Relaxed structures from a DFT study of interstitial Ta in Ge (Fd-3m)

They can include metastable forms and reference structures, such as a clean host or a free molecule. Learned potentials proposed many of the starting structures, and made any amorphous part.

A periodic cell (Ge54Ta, charge -1), relaxed in DD-RSH-CAM:
55
Lattice="8.5147 -8.5147 0 8.5147 0 8.5147 0 -8.5147 8.5147" pbc="T T T"
Ge 4.928 -3.585 2.138
Ge 7.754 -6.406 2.173
Ge 2.097 -0.769 2.174
Ge 9.146 -10.652 3.631
Ge 6.394 -7.891 3.629
Ge 3.509 -5.016 3.562
Ge 7.798 -3.592 4.944
Ge 4.945 -6.436 4.958
Ge 2.09 -3.582 4.961
Ge 4.932 -0.761 4.961
Ge 7.942 -9.1 5.129
Ge 9.659 -7.404 6
Ge 6.386 -10.6 6.338
Ge 11.993 -10.66 6.389
Ge 6.418 -5.058 6.359
Ge 9.231 -13.449 6.496
Ge 3.579 -7.737 6.546
Ge 10.57 -9.087 7.61
Ge 7.968 -6.486 7.603
Ge 4.894 -3.676 7.696
Ge 7.722 -12.042 7.816
Ge 4.977 -9.284 7.83
Ge 13.396 -6.432 7.85
Ge 10.554 -3.615 7.864
Ge 2.072 -6.397 7.952
Ge 7.658 -0.827 7.963
Ge 6.606 -7.924 9.046
Ge 9.187 -10.493 9.062
Ge 6.34 -13.517 9.238
Ge 3.507 -10.69 9.238
Ge 12.007 -7.916 9.248
Ge 9.12 -5.048 9.249
Ge 9.144 -16.396 9.304
Ge 12.144 -13.587 9.303
Ge 14.707 -10.876 9.301
Ge 10.531 -11.775 10.547
Ge 5.22 -6.639 10.464
Ge 7.835 -9.261 10.656
Ge 10.599 -6.445 10.658
Ge 13.38 -9.287 10.786
Ge 7.762 -3.659 10.767
Ta 13.248 -12.269 11.181
Ge 9.246 -13.376 11.933
Ge 12.155 -16.342 11.968
Ge 15.029 -13.831 12.124
Ge 6.37 -10.681 12.064
Ge 9.18 -7.816 12.145
Ge 11.692 -10.394 12.218
Ge 11.533 -14.034 12.53
Ge 13.298 -12.005 13.664
Ge 7.831 -6.497 13.71
Ge 10.492 -9.086 13.781
Ge 14.805 -16.425 15.014
Ge 11.859 -13.639 14.955
Ge 9.099 -10.706 15.017

A periodic cell (Ge54Ta, charge -3), relaxed in DD-RSH-CAM:
55
Lattice="8.5147 -8.5147 0 8.5147 0 8.5147 0 -8.5147 8.5147" pbc="T T T"
Ge 7.778 -6.337 2.13
Ge 4.99 -3.519 2.08
Ge 2.176 -0.814 2.141
Ge 6.38 -7.807 3.544
Ge 3.534 -4.94 3.499
Ge 9.171 -10.664 3.579
Ge 10.382 -6.38 4.655
Ge 4.966 -6.343 4.928
Ge 7.735 -9.253 5.001
Ge 2.129 -3.545 4.977
Ge 7.72 -3.366 4.955
Ge 5.169 -0.441 5.129
Ge 9.139 -13.522 6.338
Ge 6.264 -10.716 6.349
Ge 12.126 -10.552 6.307
Ge 9.201 -7.793 6.349
Ge 3.556 -7.773 6.375
Ge 6.403 -4.926 6.362
Ge 11.451 -5.988 6.915
Ge 13.879 -6.63 7.586
Ge 7.799 -12.027 7.767
Ge 5.02 -9.167 7.797
Ge 10.679 -9.189 7.752
Ge 2.119 -6.348 7.774
Ge 7.868 -6.301 7.793
Ge 4.974 -3.489 7.751
Ge 8.23 -1.088 8.223
Ge 6.378 -13.507 9.148
Ge 3.57 -10.665 9.128
Ge 12.18 -7.747 9.115
Ge 9.394 -4.782 9.065
Ge 12.044 -13.396 9.183
Ge 9.246 -10.588 9.17
Ge 6.405 -7.708 9.201
Ge 9.357 -16.269 9.368
Ge 14.895 -10.76 9.374
Ge 10.667 -6.34 10.506
Ge 10.661 -11.954 10.623
Ge 7.822 -9.162 10.592
Ge 4.991 -6.252 10.57
Ge 13.448 -9.235 10.656
Ge 7.822 -3.703 10.686
Ge 11.959 -16.22 11.887
Ge 9.085 -13.265 11.985
Ge 9.185 -7.671 12.016
Ge 6.315 -10.471 12.05
Ge 14.754 -13.289 12.187
Ge 12.095 -10.646 12.161
Ge 10.616 -9.108 13.389
Ta 13.244 -14.779 13.506
Ge 7.602 -6.59 13.613
Ge 12.888 -12.166 13.971
Ge 9.359 -10.644 14.862
Ge 15.412 -16.834 15.268
Ge 11.027 -12.059 15.887

A periodic cell (Ge54Ta, charge -2, net moment 1 μB), relaxed in DD-RSH-CAM:
55
Lattice="8.5147 -8.5147 0 8.5147 0 8.5147 0 -8.5147 8.5147" pbc="T T T"
Ge 7.763 -6.358 2.125
Ge 4.992 -3.519 2.084
Ge 2.166 -0.806 2.15
Ge 3.542 -4.93 3.508
Ge 9.179 -10.663 3.588
Ge 6.369 -7.816 3.551
Ge 10.415 -6.344 4.668
Ge 4.963 -6.345 4.931
Ge 7.718 -9.274 4.996
Ge 2.135 -3.541 4.981
Ge 7.722 -3.384 4.951
Ge 5.181 -0.475 5.121
Ge 9.152 -13.512 6.345
Ge 12.128 -10.547 6.306
Ge 9.198 -7.789 6.319
Ge 6.25 -10.734 6.363
Ge 3.552 -7.768 6.376
Ge 6.395 -4.925 6.357
Ge 11.49 -5.89 6.892
Ge 10.942 -3.505 7.473
Ge 13.883 -6.627 7.594
Ge 10.693 -9.16 7.739
Ge 4.969 -3.49 7.747
Ge 7.803 -12.03 7.774
Ge 5.015 -9.163 7.787
Ge 2.115 -6.35 7.777
Ge 7.87 -6.3 7.77
Ge 8.209 -1.077 8.22
Ge 12.194 -7.755 9.138
Ge 9.362 -4.798 9.088
Ge 6.379 -13.504 9.153
Ge 12.038 -13.394 9.174
Ge 3.584 -10.637 9.157
Ge 9.243 -10.569 9.159
Ge 6.418 -7.717 9.185
Ge 9.35 -16.27 9.361
Ge 14.878 -10.756 9.366
Ge 4.98 -6.272 10.533
Ge 10.687 -6.327 10.51
Ge 10.645 -11.963 10.611
Ge 7.824 -9.158 10.591
Ge 13.437 -9.266 10.687
Ge 7.825 -3.665 10.684
Ge 11.971 -16.23 11.889
Ge 9.074 -13.286 11.973
Ge 6.331 -10.483 12.042
Ge 9.199 -7.674 12.002
Ge 14.797 -13.358 12.142
Ge 12.051 -10.679 12.19
Ge 10.613 -9.105 13.399
Ta 13.281 -14.787 13.483
Ge 7.647 -6.586 13.614
Ge 12.906 -12.207 13.976
Ge 9.329 -10.63 14.856
Ge 15.406 -16.818 15.253

A periodic cell (Ge54Ta, charge +3, net moment 2 μB), relaxed in DD-RSH-CAM:
55
Lattice="8.5147 -8.5147 0 8.5147 0 8.5147 0 -8.5147 8.5147" pbc="T T T"
Ge 7.784 -6.384 2.137
Ge 4.968 -3.568 2.136
Ge 2.065 -0.769 2.084
Ge 9.223 -10.645 3.608
Ge 6.38 -7.801 3.553
Ge 3.553 -4.972 3.554
Ge 4.967 -6.386 4.95
Ge 7.788 -9.211 4.964
Ge 10.569 -6.368 4.979
Ge 2.144 -3.563 4.964
Ge 7.794 -3.559 4.963
Ge 4.982 -0.784 4.973
Ge 9.232 -13.457 6.413
Ge 6.41 -10.639 6.412
Ge 12.035 -10.649 6.413
Ge 3.558 -7.796 6.372
Ge 9.215 -7.833 6.413
Ge 6.377 -4.976 6.371
Ge 7.815 -12.054 7.811
Ge 4.967 -9.21 7.774
Ge 10.631 -9.236 7.812
Ge 2.146 -6.387 7.775
Ge 7.787 -6.387 7.774
Ge 13.478 -6.387 7.829
Ge 4.966 -3.564 7.774
Ge 10.558 -3.462 7.933
Ge 7.889 -0.794 7.931
Ge 9.245 -16.254 9.24
Ge 6.401 -13.467 9.218
Ge 12.036 -13.455 9.205
Ge 14.835 -10.665 9.24
Ge 3.613 -10.621 9.242
Ge 9.223 -10.645 9.241
Ge 6.412 -7.833 9.206
Ge 12.044 -7.823 9.219
Ge 9.204 -5.034 9.239
Ge 4.966 -6.387 10.534
Ge 10.64 -12.06 10.633
Ge 7.808 -9.228 10.633
Ge 7.867 -3.489 10.593
Ge 13.479 -9.206 10.651
Ge 10.663 -6.389 10.652
Ge 12.024 -16.361 11.966
Ge 9.215 -13.458 12.04
Ge 14.943 -13.443 11.967
Ge 6.412 -10.654 12.039
Ge 12.037 -10.634 12.04
Ge 9.234 -7.831 12.041
Ta 13.48 -14.902 13.528
Ge 13.467 -11.993 13.487
Ge 10.657 -9.213 13.478
Ge 7.88 -6.404 13.492
Ge 15.029 -16.449 14.936
Ge 11.937 -13.348 14.938
Ge 9.225 -10.642 14.858

A periodic cell (Ge54Ta, charge +1, net moment 2 μB), relaxed in DD-RSH-CAM:
55
Lattice="8.5147 -8.5147 0 8.5147 0 8.5147 0 -8.5147 8.5147" pbc="T T T"
Ge 7.797 -6.371 2.145
Ge 4.973 -3.558 2.131
Ge 2.066 -0.76 2.1
Ge 9.213 -10.652 3.604
Ge 6.386 -7.805 3.558
Ge 3.549 -4.968 3.554
Ge 4.993 -0.738 4.946
Ge 7.796 -9.214 4.982
Ge 4.965 -6.387 4.958
Ge 10.629 -6.354 4.992
Ge 2.141 -3.556 4.977
Ge 7.799 -3.555 4.954
Ge 9.219 -13.478 6.398
Ge 6.395 -10.655 6.406
Ge 12.065 -10.624 6.388
Ge 3.55 -7.806 6.381
Ge 9.239 -7.811 6.4
Ge 6.384 -4.97 6.38
Ge 7.81 -12.067 7.806
Ge 4.967 -9.227 7.782
Ge 10.647 -9.228 7.804
Ge 2.132 -6.385 7.782
Ge 7.804 -6.39 7.779
Ge 13.453 -6.353 7.828
Ge 4.959 -3.549 7.775
Ge 10.543 -3.469 7.897
Ge 7.845 -0.77 7.9
Ge 9.229 -16.272 9.243
Ge 6.394 -13.474 9.226
Ge 12.044 -13.466 9.198
Ge 9.233 -10.651 9.225
Ge 3.581 -10.63 9.244
Ge 6.41 -7.836 9.192
Ge 12.058 -7.815 9.222
Ge 14.843 -10.663 9.253
Ge 9.2 -5.01 9.254
Ge 4.972 -6.397 10.506
Ge 10.646 -12.066 10.63
Ge 7.813 -9.234 10.622
Ge 10.658 -6.398 10.646
Ge 7.826 -3.517 10.628
Ge 13.466 -9.215 10.659
Ge 12.035 -16.343 11.935
Ge 14.922 -13.484 11.983
Ge 6.405 -10.645 12.046
Ge 9.239 -7.837 12.042
Ge 9.241 -13.468 12.067
Ge 12.047 -10.657 12.063
Ta 13.497 -14.912 13.464
Ge 13.454 -12.017 13.501
Ge 10.652 -9.227 13.473
Ge 7.884 -6.424 13.47
Ge 9.201 -10.626 14.874
Ge 15.012 -16.396 14.958
Ge 11.978 -13.351 14.996

A periodic cell (Ge54Ta, charge +2, net moment 3 μB), relaxed in DD-RSH-CAM:
55
Lattice="8.5147 -8.5147 0 8.5147 0 8.5147 0 -8.5147 8.5147" pbc="T T T"
Ge 7.779 -6.39 2.146
Ge 4.953 -3.562 2.133
Ge 2.127 -0.735 2.146
Ge 9.213 -10.642 3.586
Ge 6.388 -7.821 3.584
Ge 3.542 -4.975 3.557
Ge 7.801 -9.231 4.986
Ge 4.956 -6.389 4.959
Ge 10.621 -6.408 4.984
Ge 2.128 -3.561 4.96
Ge 7.777 -3.565 4.96
Ge 4.949 -0.736 4.959
Ge 9.211 -13.444 6.404
Ge 6.399 -10.631 6.417
Ge 12.033 -10.644 6.394
Ge 3.588 -7.82 6.403
Ge 9.211 -7.819 6.415
Ge 6.386 -4.997 6.395
Ge 2.045 -6.471 7.745
Ge 7.86 -0.655 7.745
Ge 7.78 -12.071 7.832
Ge 4.96 -9.249 7.833
Ge 10.628 -9.238 7.808
Ge 7.793 -6.401 7.808
Ge 13.461 -6.391 7.833
Ge 4.953 -3.562 7.757
Ge 10.641 -3.569 7.833
Ge 11.97 -13.569 9.145
Ge 14.967 -10.583 9.148
Ge 6.369 -13.493 9.248
Ge 3.538 -10.661 9.248
Ge 9.208 -10.636 9.227
Ge 6.393 -7.818 9.227
Ge 12.027 -7.82 9.228
Ge 9.213 -5.004 9.229
Ge 9.211 -16.335 9.293
Ge 10.577 -12.07 10.65
Ge 7.777 -9.251 10.648
Ge 13.466 -9.19 10.648
Ge 4.959 -6.447 10.648
Ge 10.644 -6.388 10.65
Ta 13.468 -12.077 10.661
Ge 7.846 -3.567 10.651
Ge 9.211 -7.82 12.027
Ge 12.034 -16.332 12.097
Ge 9.209 -13.511 12.099
Ge 6.365 -10.664 12.071
Ge 14.969 -13.571 12.167
Ge 11.975 -10.575 12.166
Ge 13.47 -12.076 13.577
Ge 10.559 -9.17 13.565
Ge 7.862 -6.471 13.565
Ge 14.833 -16.335 14.917
Ge 12.024 -13.521 14.93
Ge 9.21 -10.712 14.918

A periodic cell (Ge54Ta, charge +1), relaxed in HSE06:
55
Lattice="8.5147 -8.5147 0 8.5147 0 8.5147 0 -8.5147 8.5147" pbc="T T T"
Ge 7.793 -6.374 2.138
Ge 4.967 -3.549 2.121
Ge 2.137 -0.722 2.135
Ge 6.374 -7.817 3.547
Ge 3.545 -4.971 3.537
Ge 9.221 -10.65 3.554
Ge 7.793 -9.235 4.942
Ge 4.964 -6.387 4.94
Ge 10.657 -6.37 4.938
Ge 2.133 -3.55 4.944
Ge 7.805 -3.55 4.936
Ge 4.967 -0.717 4.944
Ge 6.365 -10.656 6.343
Ge 9.233 -7.807 6.339
Ge 6.416 -4.998 6.344
Ge 9.256 -13.422 6.443
Ge 12.042 -10.625 6.354
Ge 3.601 -7.753 6.457
Ge 4.973 -3.56 7.651
Ge 7.779 -12.037 7.807
Ge 4.985 -9.248 7.805
Ge 10.637 -9.213 7.765
Ge 2.105 -6.389 7.838
Ge 7.823 -6.403 7.759
Ge 13.459 -6.361 7.807
Ge 10.668 -3.568 7.803
Ge 7.802 -0.709 7.835
Ge 6.383 -13.478 9.229
Ge 12.108 -13.492 9.165
Ge 14.891 -10.697 9.178
Ge 3.55 -10.648 9.23
Ge 9.22 -10.599 9.198
Ge 6.442 -7.827 9.19
Ge 12.023 -7.799 9.203
Ge 9.245 -5.02 9.192
Ge 9.215 -16.325 9.274
Ge 5.055 -6.487 10.643
Ta 13.468 -12.066 10.697
Ge 10.59 -11.949 10.664
Ge 7.827 -9.213 10.651
Ge 13.397 -9.165 10.655
Ge 10.632 -6.405 10.652
Ge 7.9 -3.64 10.65
Ge 15.088 -13.676 12.038
Ge 12.064 -16.321 12.067
Ge 9.239 -13.468 12.053
Ge 6.391 -10.64 12.051
Ge 11.85 -10.412 12.079
Ge 9.213 -7.792 12.109
Ge 13.458 -12.034 13.371
Ge 10.557 -9.135 13.682
Ge 7.851 -6.439 13.658
Ge 12.081 -13.462 14.857
Ge 14.84 -16.36 14.961
Ge 9.177 -10.701 14.963

A periodic cell (Ge54Ta, charge +1), relaxed in r2SCAN with forces of up to 0.12 eV/Å left:
55
Lattice="8.5147 -8.5147 0 8.5147 0 8.5147 0 -8.5147 8.5147" pbc="T T T"
Ge 7.799 -6.379 2.131
Ge 4.965 -3.547 2.123
Ge 2.133 -0.717 2.129
Ge 9.223 -10.649 3.55
Ge 6.378 -7.816 3.543
Ge 3.544 -4.969 3.541
Ge 7.797 -9.233 4.945
Ge 4.961 -6.394 4.938
Ge 10.654 -6.374 4.942
Ge 2.127 -3.552 4.946
Ge 7.81 -3.545 4.934
Ge 4.968 -0.711 4.945
Ge 12.042 -10.626 6.348
Ge 9.231 -7.805 6.347
Ge 6.418 -5 6.329
Ge 9.258 -13.431 6.442
Ge 6.37 -10.652 6.352
Ge 3.594 -7.754 6.453
Ge 4.976 -3.563 7.635
Ge 7.784 -12.045 7.808
Ge 4.979 -9.242 7.807
Ge 10.637 -9.214 7.766
Ge 2.116 -6.382 7.845
Ge 7.82 -6.399 7.761
Ge 13.466 -6.367 7.805
Ge 10.661 -3.564 7.803
Ge 7.793 -0.719 7.843
Ge 6.383 -13.479 9.23
Ge 12.116 -13.481 9.167
Ge 14.88 -10.707 9.179
Ge 3.547 -10.646 9.228
Ge 9.214 -10.595 9.199
Ge 6.448 -7.833 9.192
Ge 12.02 -7.793 9.202
Ge 9.25 -5.025 9.194
Ge 9.217 -16.325 9.26
Ge 5.06 -6.493 10.638
Ge 7.904 -3.645 10.649
Ta 13.464 -12.064 10.705
Ge 10.584 -11.945 10.662
Ge 7.829 -9.212 10.66
Ge 13.394 -9.159 10.652
Ge 10.633 -6.405 10.659
Ge 15.081 -13.672 12.038
Ge 12.064 -16.32 12.064
Ge 9.238 -13.47 12.052
Ge 6.389 -10.639 12.054
Ge 11.853 -10.414 12.081
Ge 9.215 -7.791 12.114
Ge 13.458 -12.032 13.384
Ge 10.558 -9.139 13.679
Ge 7.849 -6.435 13.653
Ge 12.078 -13.465 14.865
Ge 14.85 -16.363 14.958
Ge 9.175 -10.694 14.961

A periodic cell (Ge54Ta, charge +2, net moment 1 μB), relaxed in r2SCAN:
55
Lattice="8.5147 -8.5147 0 8.5147 0 8.5147 0 -8.5147 8.5147" pbc="T T T"
Ge 7.776 -6.398 2.146
Ge 4.953 -3.576 2.146
Ge 2.077 -0.755 2.152
Ge 9.203 -10.665 3.608
Ge 6.371 -7.819 3.567
Ge 3.535 -4.983 3.566
Ge 7.786 -9.228 4.981
Ge 4.953 -6.4 4.967
Ge 10.568 -6.351 5.007
Ge 2.126 -3.568 4.98
Ge 7.794 -3.56 4.987
Ge 4.997 -0.788 5.001
Ge 9.219 -13.481 6.419
Ge 12.037 -10.658 6.418
Ge 6.389 -10.649 6.422
Ge 3.538 -7.817 6.388
Ge 9.21 -7.831 6.418
Ge 6.37 -4.984 6.389
Ge 7.794 -12.076 7.818
Ge 4.945 -9.237 7.794
Ge 10.624 -9.244 7.82
Ge 2.119 -6.407 7.793
Ge 7.787 -6.397 7.793
Ge 13.464 -6.405 7.79
Ge 4.957 -3.566 7.792
Ge 10.55 -3.493 7.962
Ge 7.862 -0.804 7.963
Ge 6.373 -13.493 9.224
Ge 12.015 -13.466 9.195
Ge 9.209 -10.66 9.239
Ge 6.402 -7.855 9.195
Ge 12.046 -7.825 9.226
Ge 9.241 -16.288 9.271
Ge 14.839 -10.696 9.278
Ge 3.577 -10.625 9.275
Ge 9.175 -5.031 9.277
Ge 4.957 -6.397 10.476
Ge 10.624 -12.072 10.641
Ge 7.796 -9.246 10.64
Ge 13.465 -9.225 10.659
Ge 10.646 -6.406 10.66
Ge 7.806 -3.552 10.67
Ge 12.071 -16.317 11.965
Ge 14.855 -13.519 12.011
Ge 9.201 -13.47 12.059
Ge 6.399 -10.669 12.059
Ge 12.016 -10.64 12.055
Ge 9.226 -7.852 12.055
Ta 13.464 -14.919 13.536
Ge 13.428 -11.978 13.508
Ge 10.627 -9.24 13.503
Ge 7.884 -6.449 13.514
Ge 15.05 -16.467 14.936
Ge 11.928 -13.323 14.935
Ge 9.211 -10.658 14.916
